Computed properties of NbSn3S2Se6 (P3m1)

NbSn3S2Se6 was built from HfSn3S2Se6 (P3m1; itself made from SnSe2 by substitution) by replacing Hf by Nb.

Method
VASP relaxed the cell in PBE+D3(BJ), with PBE PAW potentials (S, Se, Nb_sv, Sn_d), a 450 eV cutoff, Gaussian smearing of 0.1 eV. That geometry also served for r2SCAN (VASP).

Computing times, on virtual CPUs of a shared server
Method | k-points | One run
PBE+D3(BJ) (VASP) | 9×9×1 | 3.2 min on 2 CPUs
r2SCAN (VASP) | 9×9×1 | 37 min on 1 CPU
One run is the wall time to compute the 12-atom cell from scratch, at fixed geometry with those k-points, plus any analysis of its bands, orbitals and charges, which differs between methods.

The density of states is a broadened average over interpolated bands, and can be 20% or more from the value at the Fermi level itself. The formation energy's elemental references include the S8 molecule.

Structure
The crystal is trigonal (P3m1). Its primitive cell in extended XYZ format, in Å:
12
Lattice="-3.707 0 0 1.8535 -3.2104 0 0 0 23.8794" pbc="T T T"
S 0 -2.14 16.162
S 0 -2.14 10.556
Se -1.854 -1.07 19.271
Se 0 -2.14 22.21
Se -1.854 -1.07 13.493
Se -1.854 -1.07 7.808
Se -1.854 -1.07 1.608
Se 0 -2.14 4.533
Sn 0 0 23.851
Sn 0 0 17.64
Sn 0 0 6.173
Nb 0 0 11.911

Properties
Property | Method and value
Formation energy (eV/atom) | PBE+D3(BJ) gives −0.485
Volume per atom (Å³) | PBE+D3(BJ) gives 23.68
Density of states within 0.4 eV of E_F (states/eV per atom) | PBE+D3(BJ) gives 0.25, r2SCAN gives 0.21

It has no band gap in PBE+D3(BJ), and the states at the Fermi level are mainly Nb d.